Relaxed structures: TaWSSe3

Biaxial strain was applied to TaWSSe3 in the (11-20) plane. Positive strain is tensile. The atoms and the rest of the lattice relaxed, so that the only stress is the imposed one.

TaWSSe3 (P3m1), -1.2% biaxial strain in the (11-20) plane, relaxed in rVV10:
{"group": "Cm", "cell": {"a": 5.81, "b": 3.413, "c": 12.629, "beta": 90.0}, "sites": [["S", "2a", 0.4975, 0.5, 0.1283], ["Se", "2a", 0.3358, 0, 0.3592], ["Se", "2a", 0.3358, 0, 0.6327], ["Se", "2a", 0.4975, 0.5, 0.875], ["Ta", "2a", 0.1704, 0.5, 0.4957], ["W", "2a", 0.1631, 0.5, 0.0091]]}

TaWSSe3 (P3m1), -2.4% biaxial strain in the (11-20) plane, relaxed in rVV10:
{"group": "Cm", "cell": {"a": 5.739, "b": 3.435, "c": 12.475, "beta": 90.0}, "sites": [["S", "2a", 0.4945, 0.5, 0.1298], ["Se", "2a", 0.3388, 0, 0.3576], ["Se", "2a", 0.3388, 0, 0.6344], ["Se", "2a", 0.4943, 0.5, 0.8733], ["Ta", "2a", 0.1749, 0.5, 0.4957], ["W", "2a", 0.1587, 0.5, 0.0091]]}

TaWSSe3 (P3m1), -3.6% biaxial strain in the (11-20) plane, relaxed in rVV10:
{"group": "Cm", "cell": {"a": 5.669, "b": 3.46, "c": 12.322, "beta": 90.0}, "sites": [["S", "2a", 0.4913, 0.5, 0.1312], ["Se", "2a", 0.342, 0, 0.356], ["Se", "2a", 0.3421, 0, 0.6361], ["Se", "2a", 0.4909, 0.5, 0.8718], ["Ta", "2a", 0.1798, 0.5, 0.4958], ["W", "2a", 0.154, 0.5, 0.0092]]}

TaWSSe3 (P3m1), -3.6% biaxial strain in the (11-20) plane, other dimensions held, relaxed in rVV10:
{"group": "Cm", "cell": {"a": 5.669, "b": 3.395, "c": 12.322, "beta": 90.0}, "sites": [["S", "2a", 0.4941, 0.5, 0.1321], ["Se", "2a", 0.3391, 0, 0.3551], ["Se", "2a", 0.3392, 0, 0.6368], ["Se", "2a", 0.4939, 0.5, 0.8711], ["Ta", "2a", 0.1755, 0.5, 0.4957], ["W", "2a", 0.1582, 0.5, 0.0093]]}
